Computed properties of Ba2FeCd (R3m)

This crystal was built from Ba2NiZn (R3m) by replacing Zn by Li, then replacing Ni by Fe, then replacing Li by Cd.

The geometry is from PBEsol (VASP, 520 eV cutoff) under symmetry constraints. Values from the machine-learned potential MACE-MPA-0 and r2SCAN (our DFT code) follow a separate relaxation.

Computing times, on virtual CPUs of a shared AMD EPYC server
Method | k-points | One run
PBEsol (VASP) | 9×9×9 | not given
SCAN+rVV10 (VASP) | 9×9×9 | not given
r2SCAN (our DFT code) | 9×9×9 | 64 s on 8 CPUs
HSE06 (our DFT code) | 5×5×5 | 94 s on 12 CPUs
MACE-MPA-0 | n/a | under 1 s on 1 CPU
One run is the wall time to compute the 8-atom cell from scratch, at fixed geometry with those k-points, plus any analysis of its bands, orbitals and charges, which differs between methods.

Bulk Ba2FeCd was computed with one antiparallel order, which can lower its symmetry. At its relaxed geometry under PBEsol, the parallel order ends within 15 meV per magnetic atom, so the true order is left open.

The crystal is trigonal (R3m). Its 8-atom cell in extended XYZ format, in Å:
8
Lattice="-4.6072 0 0 2.3036 -3.99 0 0 2.66 16.6129" pbc="T T T"
Fe -2.304 -1.33 6.212
Fe 0 0 14.518
Cd 0 0 6.194
Cd -2.304 1.33 14.5
Ba 0 0 0.061
Ba 0 -2.66 4.027
Ba -2.304 1.33 8.368
Ba -2.304 -1.33 12.334

Property | PBEsol | MACE-MPA-0 | r2SCAN
Formation energy (eV/atom) | 0.253 | 0.235 | 0.166
Volume per atom (Å³) | 38.17 | 41.87 | 42.00
Bulk modulus (GPa) | n/a | 12 | n/a

It has no band gap in PBEsol. The hybrid r2SCANh in our DFT code has no result, as its electronic state failed the program's own checks. PBEsol+DMFT in the program w2dynamics has no result, as it moved more charge than its fixed density allows.

At 0 K, MACE-MPA-0 finds no imaginary vibration in a supercell of 32 atoms. In PBEsol it is unstable against its elements.